Orthorhombic CoAl2 from first principles

CoAl2 was derived from TiAl2 (P21/m; itself made from Al by substitution) by replacing Ti by Co.

How was it computed?
We optimised the atoms and lattice with plane-wave PBEsol in VASP, keeping the symmetry. For comparison we relaxed it with the machine-learned potential MACE-MPA-0.

Computing times, on virtual CPUs of a shared server
Method | k-points | One run
PBEsol (VASP) | 9×10×9 | 86 s on 1 CPU
LAK (VASP) | 9×10×9 | 4.1 min on 2 CPUs
MACE-MPA-0 | n/a | under 1 s on 1 CPU
One run is the wall time to compute the 6-atom cell from scratch, at fixed geometry with those k-points, plus any analysis of its bands, orbitals and charges, which differs between methods.

The properties listed below are for a state with no moment on Co. The plasma energy is the unscreened one, from the bands' slopes on the Fermi surface, which was sampled on a fine grid of its own, and not on the k-mesh. It is not the plasmon's energy, which is shifted by transitions between bands. Among metals that have been measured, Drude fits to optical data mostly come within 10% of such values for simple and noble metals. They are up to about 40% lower for transition metals and their compounds, and lower still for strongly correlated ones. The mean over directions is a root mean square. The product ρλ of resistivity and mean free path follows from the Fermi surface alone, which was sampled on a fine grid of its own, and not on the k-mesh. It assumes one mean free path λ for all electrons, and gives neither ρ nor λ by itself. The smaller it is, the less resistivity a thin film's or wire's surfaces add. As a guide to real films it is rough: among metals that have been measured, fits to resistivity against thickness match it for some, and are larger for most, at times tenfold. The mean over directions is a harmonic one.

What does the calculation predict?
Method | Formation energy (eV/atom) | Volume per atom (Å³) | Drude plasma energy (mean over directions), in eV | Resistivity times mean free path, ρλ (mean over directions), in 10⁻¹⁶ Ω m²
PBEsol | −0.375 | 12.65 | 4.29 | 12.8
MACE-MPA-0 | −0.370 | 12.72 | n/a | n/a

It has no band gap in PBEsol, and the states at the Fermi level are mainly Co d. The force field EAM has no result, as it relaxes the crystal to another structure.

What is known of its stability?
At 0 K, PBEsol finds no imaginary vibration at the zone centre.

Where are the atoms?
The crystal is orthorhombic (Cmcm). Its primitive cell in POSCAR format:
CoAl2
1.0
3.294 0 -0.5387
0 3.8902 0
-0.7038 0 6.0372
Al Co
4 2
Direct
0.7463 0.75 0.9925
0.2537 0.25 0.0075
0.5704 0.25 0.6408
0.4296 0.75 0.3592
0.0938 0.75 0.6876
0.9062 0.25 0.3124